Relaxed structures: WMo3N2

One point defect at a time was put into WMo3N2: Mo vacancy (site 2 of 3); Mo vacancy (site 3 of 3); Mo-on-W antisite. The perfect cell has 24 atoms. Its lattice was held, and the atoms relaxed.

WMo3N2 (P-4m2), relaxed in r2SCAN:
{"group": "P-4m2", "cell": {"a": 4.226, "c": 8.086}, "sites": [["Mo", "2e", 0, 0, 0.2394], ["Mo", "2f", 0.5, 0.5, 0.2643], ["Mo", "2g", 0, 0.5, 0.5045], ["N", "1b", 0.5, 0.5, 0], ["N", "1d", 0, 0, 0.5], ["N", "2g", 0, 0.5, 0.7645], ["W", "2g", 0, 0.5, 0.0226]]}

A neutral Mo vacancy (site 2 of 3) in WMo3N2 (P-4m2), 24-atom cell, relaxed in r2SCAN:
23
Lattice="4.2255 4.2255 0 4.2255 -4.2255 0 -4.2255 0 -8.0864" pbc="T T T"
W 0 -2.051 -7.976
W 0 2.051 -7.976
N -2.163 0 -6.111
N 2.163 0 -6.111
Mo 2.113 -2.113 -6.013
Mo 0 0 -5.991
Mo 2.113 2.113 -6.013
Mo 0 -2.152 -4.136
Mo -2.117 0 -4.086
Mo 2.117 0 -4.086
Mo 0 2.152 -4.136
N 4.226 0 -3.999
N 0 0 -3.899
Mo 2.113 -2.113 -2.19
Mo 2.113 2.113 -2.19
N 4.226 -2.123 -2.014
N 4.226 2.123 -2.014
Mo 0 0 -1.771
Mo 4.225 0 -1.823
N 2.113 -2.113 -0.056
W 2.12 0 -0.085
W 6.331 0 -0.085
N 2.113 2.113 -0.056

A neutral Mo vacancy (site 2 of 3) in WMo3N2 (P-4m2), 24-atom cell, relaxed in PBEsol:
23
Lattice="4.1953 4.1953 0 4.1953 -4.1953 0 -4.1953 0 -8.0771" pbc="T T T"
W 0 -2.048 -7.977
W 0 2.048 -7.977
N -2.151 0 -6.075
N 2.151 0 -6.075
Mo 2.098 -2.098 -6.041
Mo 0 0 -5.982
Mo 2.098 2.098 -6.041
Mo 4.195 -2.059 -4.105
Mo -2.102 0 -4.065
Mo 2.102 0 -4.065
Mo 4.195 2.059 -4.105
N 4.195 0 -4.016
N 0 0 -3.909
Mo 2.098 -2.098 -2.183
Mo 2.098 2.098 -2.183
N 4.195 -2.104 -2.004
N 4.195 2.104 -2.004
Mo 0 0 -1.808
Mo 4.195 0 -1.849
N 2.098 -2.098 -0.077
W 2.1 0 -0.051
W 6.291 0 -0.051
N 2.098 2.098 -0.077

A neutral Mo vacancy (site 3 of 3) in WMo3N2 (P-4m2), 24-atom cell, relaxed in r2SCAN:
23
Lattice="4.2255 4.2255 0 4.2255 -4.2255 0 -4.2255 0 -8.0864" pbc="T T T"
W 0.02 -2.113 -8.074
N 2.113 -2.113 -8.071
W -0.02 2.113 -8.074
N 2.113 2.113 -8.003
N -2.113 -0.015 -6.178
N 2.113 0.015 -6.178
Mo 0 0 -6.1
Mo 4.226 0 -6.1
Mo 2.113 -2.113 -5.909
Mo 2.113 2.113 -5.868
Mo 2.113 -4.085 -4.075
Mo 0.021 -2.113 -4.115
Mo 2.113 -0.14 -4.075
Mo -0.021 2.113 -4.115
N 0 0 -3.958
N 4.226 0 -3.958
Mo 2.113 -2.113 -2.045
N 4.259 -2.113 -2.038
N 4.192 2.113 -2.038
Mo 0 0 -1.846
Mo 4.226 0 -1.846
W 2.113 0.036 -0.171
W 6.338 -0.036 -0.171

A neutral Mo vacancy (site 3 of 3) in WMo3N2 (P-4m2), 24-atom cell, relaxed in PBEsol:
23
Lattice="4.1953 4.1953 0 4.1953 -4.1953 0 -4.1953 0 -8.0771" pbc="T T T"
W 0.014 -2.098 -8.063
W -0.014 2.098 -8.063
N 2.098 2.098 -7.994
N -2.098 -0.01 -6.154
N 2.098 0.01 -6.154
Mo 0 0 -6.092
Mo 4.195 0 -6.092
Mo 2.098 -2.098 -5.92
Mo 2.098 2.098 -5.886
Mo 2.098 -4.079 -4.069
Mo 0.017 -2.098 -4.079
Mo 2.098 -0.117 -4.069
Mo -0.017 2.098 -4.079
N 0 0 -3.978
N 4.195 0 -3.978
Mo 2.098 -2.098 -2.022
N 4.236 -2.098 -2.02
N 4.154 2.098 -2.02
Mo 0 0 -1.886
Mo 4.195 0 -1.886
W 2.098 0.038 -0.151
W 6.293 -0.038 -0.151
N 2.098 2.098 -0.001

A neutral Mo-on-W antisite in WMo3N2 (P-4m2), 24-atom cell, relaxed in r2SCAN:
24
Lattice="4.2255 4.2255 0 4.2255 -4.2255 0 -4.2255 0 -8.0864" pbc="T T T"
W 0 -2.113 -8.029
N 2.109 -2.113 -8
N 2.117 2.113 -8
N -2.113 0 -6.162
N 2.113 0 -6.162
Mo 0 -0.044 -6.093
Mo 4.225 0.044 -6.093
Mo 2.074 -2.113 -5.892
Mo 2.152 2.113 -5.892
Mo 0 -2.113 -4.202
Mo 0 2.113 -4.16
Mo -2.113 0 -4.053
Mo 2.113 0 -4.053
N 0 -0.002 -3.972
N 4.226 0.002 -3.972
N 4.225 -2.113 -2.052
N 4.226 2.113 -2.119
Mo 2.092 -2.113 -2.041
Mo 2.134 2.113 -2.041
Mo 0 0.005 -1.862
Mo 4.226 -0.005 -1.862
W 2.113 0 -0.16
W 6.338 0 -0.16
Mo 4.226 2.113 -0.005
